Crystal record: ZnNiPCl (I-4m2)

ZnNiPCl was derived from MgCuNCl (I-4m2; itself made from Mg2NF by substitution) by replacing N by P, then replacing Cu by Ni, then replacing Mg by Zn.

Method
The geometry is from PBE (VASP, 450 eV cutoff) under symmetry constraints. Values from the machine-learned potential MACE-MPA-0 follow a separate relaxation.

Computing times, on virtual CPUs of a shared server
Method | k-points | One run
PBE (VASP) | 8×8×8 | 2.9 min on 1 CPU
MACE-MPA-0 | n/a | under 1 s on 1 CPU
One run is the wall time to compute the 8-atom cell from scratch, at fixed geometry with those k-points, plus any analysis of its bands, orbitals and charges, which differs between methods.

A machine-learned potential finds that this structure, once disturbed, distorts and gains at least 132 meV per atom. The density of states is a broadened average over interpolated bands, and can be 20% or more from the value at the Fermi level itself. The properties listed below are for a state with no moment on Ni. The formation energy's elemental references include orthorhombic P.

Structure
data_ZnNiPCl
_symmetry_space_group_name_H-M 'I-4m2'
_symmetry_Int_Tables_number 119
_cell_length_a 4.629
_cell_length_b 4.629
_cell_length_c 12.739
_cell_angle_alpha 90
_cell_angle_beta 90
_cell_angle_gamma 90
loop_
_atom_site_label
_atom_site_fract_x
_atom_site_fract_y
_atom_site_fract_z
P1 0 0 0
P2 0 0.5 0.25
Zn1 0 0 0.1835
Cl1 0 0 0.5
Cl2 0.5 0 0.25
Ni1 0 0.5 0.0692

Properties
Property | PBE | MACE-MPA-0
Formation energy (eV/atom) | −0.183 | −0.248
Volume per atom (Å³) | 17.06 | 17.08
Bulk modulus (GPa) | n/a | 75
Density of states at E_F (states/eV per atom) | 0.57 | n/a

It has no band gap in PBE.

Stability
At 0 K, MACE-MPA-0 finds it unstable, with imaginary vibration in a supercell of 64 atoms (down to 36i cm⁻¹).